La2Ni9Al (Cmmm)

The starting structure is Materials Project mp-568040.

VASP relaxed the atoms and the lattice in PBE, with PBE PAW potentials (Al, Ni_pv, La), a 520 eV cutoff, Gaussian smearing of 0.1 eV and 6×6×3 k-points along the computed cell's own vectors. The spins are collinear and spin–orbit coupling is left out, so no moment has an orbital part. An atom's moment is the part within a sphere round it, so the atoms' moments needn't add up to the cell's. In a test, a search of spin orders like the one below ended with antiparallel spins for three in four known antiferromagnets, and with parallel ones for seven in eight ferromagnets.

Computing times, on virtual CPUs of a shared Intel Xeon server
Method | k-points | Work | Runs | Total CPU time
PBE (VASP) | 6×6×3 | 1 cell of 12 atoms, relaxed | 7 | 19 h
A total includes any relaxation, mostly from another method's geometry, and further runs for band edges, spin states, other properties or references, whose cells and meshes can differ.

The PBE formation energy is against the pure elements, each relaxed by the same method, and has no fitted corrections. In a test on known compounds, such values lay typically 0.05 eV per atom from measured enthalpies, and over 0.18 in one case of ten. It doesn't show whether the crystal is stable against other compounds.

The crystal is orthorhombic, Cmmm (No. 65), with a = 5.043 Å, b = 8.607 Å, c = 8.035 Å. These and the sites are of the conventional cell, and the computed one has 12 atoms.

Element | Site | Position | Spin moment in PBE (μB)
Al | 2c | 0, 1/2, 1/2 | 0.00
Ni | 8n | 0, 0.3308, 0.2506 | 0.02
Ni | 2b | 0, 1/2, 0 | 0.05
Ni | 4f | 1/4, 1/4, 1/2 | 0.01
Ni | 4e | 1/4, 1/4, 0 | 0.04
La | 4k | 0, 0, 0.2343 | 0.00

Property | Method and value
Net spin moment of the 12-atom cell | PBE gives 0.20 μB
Formation energy | PBE gives −0.375 eV/atom
Volume | PBE gives 14.53 Å³ per atom

In PBE the state given has no atom with a moment of 0.1 μB or more, and no gap or one of under 0.1 eV. Its spins started with sizes of 1.5 μB on Ni. The crystal was first relaxed from a start with parallel spins, and two other patterns of signs were then tried at that geometry. The first state is the one given. The nearest other had no atom with a moment of 0.1 μB or more, with a net moment of 0.00 μB for this cell, and lay within 1 meV per atom of Ni of it, above or below. So small a difference leaves the true order open. The relaxation kept the symmetry of the atoms and their starting spins. Any distortions of under 0.02 Å were then averaged out.

The measured formation enthalpy is −0.3313 eV/atom at 298 K (Klein et al., 2000; on samples of about this composition whose sites are disordered; it is an enthalpy at finite temperature), while PBE gives −0.375 eV/atom.